Crystal record: Mo3Pd5 (Pmm2)

The starting structure is a calculated one from the Alexandria database (agm005535343).

We optimised the atoms and lattice with plane-wave r2SCAN in our DFT code, keeping the symmetry. For comparison we relaxed it with the hybrid HSE06 (our DFT code), PBEsol (our DFT code) and the machine-learned potential PET-OMat-S.

Computing times, on virtual CPUs of a shared AMD EPYC server
Method | k-points | One run
r2SCAN (our DFT code) | 10×7×7 | 2.4 min on 1 CPU
r2SCAN (VASP) | 10×7×7 | not given
PBEsol (our DFT code) | 10×7×7 | 1.7 min on 1 CPU
r2SCAN-L (VASP) | 10×7×7 | not given
r2SCAN (our DFT code, second run) | 10×7×7 | 79 s on 1 CPU
HSE06 (our DFT code) | 8×6×6 | 3.3 min on 8 CPUs
PET-OMat-S | n/a | under 1 s on 1 CPU
One run is the wall time to compute the 8-atom cell from scratch, at fixed geometry with those k-points, plus any analysis of its bands, orbitals and charges, which differs between methods.

HSE06 tends to make a metal's bands too wide and its moments too large, so a GGA is often nearer to measurement. The density of states is a broadened average over interpolated bands, and can be 20% or more from the value at the Fermi level itself.

The crystal is orthorhombic (Pmm2). Its primitive cell in POSCAR format:
Mo3Pd5
1.0
3.8483 0 0
0 5.5492 0
0 0 5.6706
Mo Pd
3 5
Direct
0 0 0.9986
0.5 0.2231 0.2524
0.5 0.7769 0.2524
0 0 0.5125
0 0.5 0.0172
0 0.5 0.4995
0.5 0.2481 0.7605
0.5 0.7519 0.7605

Property | r2SCAN | HSE06 | PBEsol | PET-OMat-S
Formation energy (eV/atom) | −0.010 | −0.045 | −0.045 | −0.029
Volume per atom (Å³) | 15.14 | 15.07 | 14.77 | 15.39
Bulk modulus (GPa) | n/a | n/a | n/a | 186
Density of states at E_F (states/eV per atom) | 0.73 | 0.47 | 0.83 | n/a

It has no band gap in r2SCAN, and the states at the Fermi level are mainly Mo d and Pd d. It has none in HSE06 either. The force field EAM disagrees on the bulk modulus, giving 136 GPa.

At 0 K, PET-OMat-S finds no imaginary vibration in a supercell of 64 atoms.